Crystal record: Ru4Al3In9 (P1)

This crystal was built from RuIn3 (P-4n2) by replacing 25% of the In by Al in an ordered pattern.

How was it computed?
Structure relaxed by r2SCAN in our DFT code. Also run on that structure: the hybrid HSE06 (VASP). Relaxed separately: PBEsol (our DFT code).

Computing times, on virtual CPUs of a shared AMD EPYC server
Method | k-points | One run
r2SCAN (our DFT code) | 4×4×4 | 2.4 min on 1 CPU
PBEsol (our DFT code) | 4×4×4 | 98 s on 1 CPU
HSE06 (VASP) | 2×2×2 | not given
PBEsol+DMFT (w2dynamics) | 6×6×6 | not given
One run is the wall time to compute the 16-atom cell from scratch, at fixed geometry with those k-points, plus any analysis of its bands, orbitals and charges, which differs between methods. DMFT's k-points and times are for primitive cells, which can have fewer atoms, and one run covers its bands and all the iterations of its loop.

What does the calculation predict?
Band gap (eV): r2SCAN gives 0.05, HSE06 gives 0.22, PBEsol gives 0.00
Formation energy (eV/atom): r2SCAN gives −0.282, PBEsol gives −0.201
Volume per atom (Å³): r2SCAN gives 21.02, PBEsol gives 20.65
Bulk modulus (GPa): PBEsol gives 100
Shear modulus (GPa): PBEsol gives 55
Debye temperature from elasticity (K): PBEsol gives 324

Dynamical mean-field theory (PBEsol+DMFT in w2dynamics; U = 4.7 eV and J = 0.62 eV on Ru d) describes the paramagnet at 600 K. Such results depend on U and J. The paramagnet is a Fermi liquid. It has a mass enhancement of 1.1 and no large unscreened d moment.

What is known of its stability?
At 0 K, r2SCAN finds no imaginary vibration at the zone centre. Its r2SCAN energy of mixing from RuIn3 and RuAl3 in the P42/mnm structure is +30 meV/atom.

Where are the atoms?
The crystal is triclinic (P1). Its primitive cell in fractional coordinates:
a, b, c = 6.966, 6.971, 6.934 Å; α, β, γ = 90.93°, 92.79°, 90.35°
Ru 0.1473 0.3522 0.2506
Ru 0.3468 0.8363 0.7422
Ru 0.8412 0.6571 0.2367
Ru 0.6643 0.1527 0.7702
In 0.9897 0.0041 0.2419
In 0.0036 0.9957 0.7536
In 0.5101 0.4987 0.761
In 0.4944 0.5093 0.2476
In 0.6529 0.8455 0.5081
In 0.8527 0.3546 0.5012
In 0.3441 0.1552 0.5167
In 0.3562 0.1452 0.002
In 0.1411 0.6442 0.9931
Al 0.1562 0.6577 0.4704
Al 0.8415 0.3458 0.0282
Al 0.6579 0.8458 0.9763